GeBi4STe6 (P-3m1)

The starting structure is a calculated one, made by putting other elements into a structure from the Materials Project or the Crystallography Open Database and relaxing it with the learned potential PET-OMat.

We optimised the atoms and lattice with plane-wave r2SCAN+rVV10 in VASP, keeping the symmetry. We then ran the hybrid HSE06 (VASP) on the result. For comparison we relaxed it with rev-vdW-DF2 (Quantum ESPRESSO).

Computing times, on virtual CPUs of a shared Intel Xeon server
Method | k-points | One run
r2SCAN+rVV10 (VASP) | 9×9×2 | not given
rev-vdW-DF2 (Quantum ESPRESSO) | 9×9×2 | 5.5 min on 16 CPUs
v2-sregTM (VASP) | 9×9×2 | not given
HSE06 (VASP) | 5×5×1 | not given
One run is the wall time to compute the 12-atom cell from scratch, at fixed geometry with those k-points, plus any analysis of its bands, orbitals and charges, which differs between methods.

Spin-orbit coupling is left out of the properties listed below, though the crystal holds Bi and Te. The formation energy's elemental references include the S8 molecule.

data_GeBi4STe6
_symmetry_space_group_name_H-M 'P-3m1'
_symmetry_Int_Tables_number 164
_cell_length_a 4.306
_cell_length_b 4.306
_cell_length_c 24.118
_cell_angle_alpha 90
_cell_angle_beta 90
_cell_angle_gamma 120
loop_
_atom_site_label
_atom_site_fract_x
_atom_site_fract_y
_atom_site_fract_z
S1 0 0 0.5
Ge1 0 0 0
Te1 0 0 0.2292
Te2 0.6667 0.3333 0.3562
Te3 0.6667 0.3333 0.0688
Bi1 0.3333 0.6667 0.1563
Bi2 0.3333 0.6667 0.4291

Ge has 6 Te at 2.99 Å.

Property | r2SCAN+rVV10 | HSE06 | rev-vdW-DF2
Band gap (eV) | 0.58 | 0.77 | 0.39
Formation energy (eV/atom) | −0.259 | n/a | −0.251
Volume per atom (Å³) | 32.27 | n/a | 32.34
Harmonic-mean electron mass (m_e) | 0.260 | n/a | n/a
Harmonic-mean hole mass (m_e) | 0.20 | n/a | n/a

In r2SCAN+rVV10 the gap is direct; the valence edge is mainly Te p; the conduction edge is mainly Bi p and Te p.